Relaxed structures: CdHgSeTe

Films of CdHgSeTe with (11-20) faces were cut to different thicknesses. Each has the bulk's composition, and bare surfaces. Indices refer to the conventional cell of the ordered crystal (R3m). The in-plane lattice was held at the bulk's, and all atoms relaxed.

The (11-20) surface of CdHgSeTe (R3m), 4.5 Å film, relaxed in r2SCAN:
8
Lattice="7.7866 -0.0012 0 -2.6104 7.3614 0 0 0 15.233" pbc="T T F"
Te -1.143 6.35 6.135
Se 4.109 2.594 6.39
Hg 3.753 0.1 7.256
Cd 6.232 3.836 7.275
Cd 7.538 0.155 7.958
Hg 2.447 3.781 7.977
Se 2.804 6.274 8.843
Te 0.162 2.669 9.098

The (11-20) surface of CdHgSeTe (R3m), 6.7 Å film, relaxed in r2SCAN:
12
Lattice="7.7866 -0.0012 0 -2.6104 7.3614 0 0 0 17.466" pbc="T T F"
Te -1.351 6.478 6.22
Se 3.942 2.712 6.392
Cd 6.237 3.808 6.917
Hg 3.688 0.157 7.02
Te 0.211 2.671 8.733
Hg 2.995 3.525 8.733
Se 2.731 6.312 8.733
Cd -2.512 7.183 8.733
Hg 3.688 0.157 10.446
Cd 6.237 3.808 10.549
Se 3.942 2.712 11.074
Te -1.351 6.478 11.246

The (11-20) surface of CdHgSeTe (R3m), 8.9 Å film, relaxed in r2SCAN:
16
Lattice="7.7866 -0.0012 0 -2.6104 7.3614 0 0 0 19.699" pbc="T T F"
Te -1.244 6.432 6.103
Se 3.971 2.625 6.376
Cd 6.162 3.851 7.065
Hg 3.685 0.102 7.223
Hg 2.676 3.794 8.297
Cd 5.197 7.251 8.417
Te 0.116 2.691 8.875
Se 2.729 6.373 8.919
Se 4.035 2.693 10.78
Te -1.189 6.372 10.824
Cd 6.502 3.571 11.282
Hg 3.981 0.114 11.402
Hg 2.38 3.783 12.476
Cd 7.467 0.171 12.634
Se 2.666 6.306 13.323
Te 0.061 2.751 13.596
